Relaxed structures: InGaAl2O6

In InGaAl2O6, every O atom was replaced by S or Se. Each began in the structure of InGaAl2O6, and the atoms and the lattice relaxed within its symmetry.

InGaAl2S6 (R3), relaxed in PBEsol (VASP):
{"group": "R3", "cell": {"a": 6.192, "c": 16.68}, "sites": [["Al", "3a", 0, 0, 0.65], ["Al", "3a", 0, 0, 0.853], ["Ga", "3a", 0, 0, 0.3488], ["In", "3a", 0, 0, 0.1429], ["S", "9b", 0.0201, 0.3496, 0.9194], ["S", "9b", 0.0558, 0.6891, 0.4158]]}

InGaAl2Se6 (R3), relaxed in PBEsol (VASP):
{"group": "R3", "cell": {"a": 6.549, "c": 17.637}, "sites": [["Al", "3a", 0, 0, 0.1469], ["Al", "3a", 0, 0, 0.3499], ["Ga", "3a", 0, 0, 0.6517], ["In", "3a", 0, 0, 0.8565], ["Se", "9b", 0.003, 0.3145, 0.7476], ["Se", "9b", 0.0209, 0.7211, 0.2507]]}
